Monoclinic PbZn2SeTe2 from first principles

PbZn2SeTe2 was built from PbCd2SeTe2 (Cm; itself made from CdTe by substitution) by replacing Cd by Zn.

Method
r2SCAN: meta-GGA DFT (our DFT code), gave the structure
HSE06@PBE: hybrid DFT (GPAW), at the r2SCAN geometry
PBEsol: plane-wave DFT (our DFT code), relaxed for itself

Computing times, on virtual CPUs of a shared Intel Xeon (Granite Rapids) server
Method | k-points | One run
r2SCAN (our DFT code) | 5×5×2 | 2.9 min on 2 CPUs
PBEsol (our DFT code) | 5×5×2 | 2.7 min on 2 CPUs
r2SCAN+rVV10 (VASP) | 5×5×2 | not given
HSE06@PBE (GPAW) | 3×3×1 | not given
One run is the wall time to compute the 12-atom cell from scratch, at fixed geometry with those k-points, plus any analysis of its bands, orbitals and charges, which differs between methods.

Spin-orbit coupling is left out of the properties listed below, though the crystal holds Pb and Te.

Structure
data_PbZn2SeTe2
_symmetry_space_group_name_H-M 'Cm'
_symmetry_Int_Tables_number 8
_cell_length_a 15.979
_cell_length_b 4.354
_cell_length_c 10.713
_cell_angle_alpha 90
_cell_angle_beta 97.23
_cell_angle_gamma 90
loop_
_atom_site_label
_atom_site_fract_x
_atom_site_fract_y
_atom_site_fract_z
Se1 0.5011 0 0.1048
Se2 0.2052 0 0.5156
Zn1 0.7828 0 0.5658
Zn2 0.4073 0 0.2773
Zn3 0.4333 0 0.8735
Zn4 0.066 0 0.5936
Te1 0.2568 0 0.1456
Te2 0.8432 0 0.8127
Te3 0.9194 0 0.4252
Te4 0.5506 0 0.7228
Pb1 0.0913 0 0.2521
Pb2 0.693 0 0.961

Properties
Property | Method and value
Band gap (eV) | r2SCAN gives 0.72, HSE06@PBE gives 0.95, PBEsol gives 0.39
Formation energy (eV/atom) | r2SCAN gives −0.488, PBEsol gives −0.329
Volume per atom (Å³) | r2SCAN gives 30.81, PBEsol gives 29.87
Harmonic-mean electron mass (m_e) | r2SCAN gives 0.441
Harmonic-mean hole mass (m_e) | r2SCAN gives 0.48

In r2SCAN the gap is indirect; the valence edge is mainly Te p.

Stability
At 0 K, r2SCAN finds a vibration that is very soft or unstable.